Relaxed structures: PdAg

In PdAg, every Pd atom was replaced by Li, Cu or Au. Each began in the structure of PdAg, and the atoms and the lattice relaxed within its symmetry.

PdAg (Fd-3m), relaxed in LDA (SIESTA):
{"group": "Fd-3m", "origin": 2, "cell": {"a": 7.829}, "sites": [["Ag", "16d", 0, 0, 0.5], ["Pd", "16c", 0, 0, 0]]}

LiAg (Fd-3m), relaxed in r2SCAN (our DFT code):
{"group": "Fd-3m", "origin": 2, "cell": {"a": 8.078}, "sites": [["Ag", "16d", 0, 0, 0.5], ["Li", "16c", 0, 0, 0]]}

LiAg (Fd-3m), relaxed in PBEsol (our DFT code):
{"group": "Fd-3m", "origin": 2, "cell": {"a": 7.995}, "sites": [["Ag", "16d", 0, 0, 0.5], ["Li", "16c", 0, 0, 0]]}

LiAg (Fd-3m), relaxed in LDA (SIESTA):
{"group": "Fd-3m", "origin": 2, "cell": {"a": 7.874}, "sites": [["Ag", "16d", 0, 0, 0.5], ["Li", "16c", 0, 0, 0]]}

CuAg (Fd-3m), relaxed in PBEsol (our DFT code):
{"group": "Fd-3m", "origin": 2, "cell": {"a": 7.691}, "sites": [["Ag", "16d", 0, 0, 0.5], ["Cu", "16c", 0, 0, 0]]}

CuAg (Fd-3m), relaxed in LDA (SIESTA):
{"group": "Fd-3m", "origin": 2, "cell": {"a": 7.602}, "sites": [["Ag", "16d", 0, 0, 0.5], ["Cu", "16c", 0, 0, 0]]}

AuAg (Fd-3m), relaxed in r2SCAN (our DFT code):
{"group": "Fd-3m", "origin": 2, "cell": {"a": 8.224}, "sites": [["Ag", "16d", 0, 0, 0.5], ["Au", "16c", 0, 0, 0]]}

AuAg (Fd-3m), relaxed in PBEsol (our DFT code):
{"group": "Fd-3m", "origin": 2, "cell": {"a": 8.132}, "sites": [["Ag", "16d", 0, 0, 0.5], ["Au", "16c", 0, 0, 0]]}

AuAg (Fd-3m), relaxed in LDA (SIESTA):
{"group": "Fd-3m", "origin": 2, "cell": {"a": 8.077}, "sites": [["Ag", "16d", 0, 0, 0.5], ["Au", "16c", 0, 0, 0]]}

CuAg (Fd-3m), held on the lattice of PdAg, relaxed in r2SCAN (our DFT code):
{"group": "Fd-3m", "origin": 2, "cell": {"a": 7.99}, "sites": [["Ag", "16d", 0, 0, 0.5], ["Cu", "16c", 0, 0, 0]]}

CuAg (Fd-3m), held on the lattice of PdAg, relaxed in PBEsol (our DFT code):
{"group": "Fd-3m", "origin": 2, "cell": {"a": 7.909}, "sites": [["Ag", "16d", 0, 0, 0.5], ["Cu", "16c", 0, 0, 0]]}

CuAg (Fd-3m), held on the lattice of PdAg, relaxed in LDA (SIESTA):
{"group": "Fd-3m", "origin": 2, "cell": {"a": 7.829}, "sites": [["Ag", "16d", 0, 0, 0.5], ["Cu", "16c", 0, 0, 0]]}
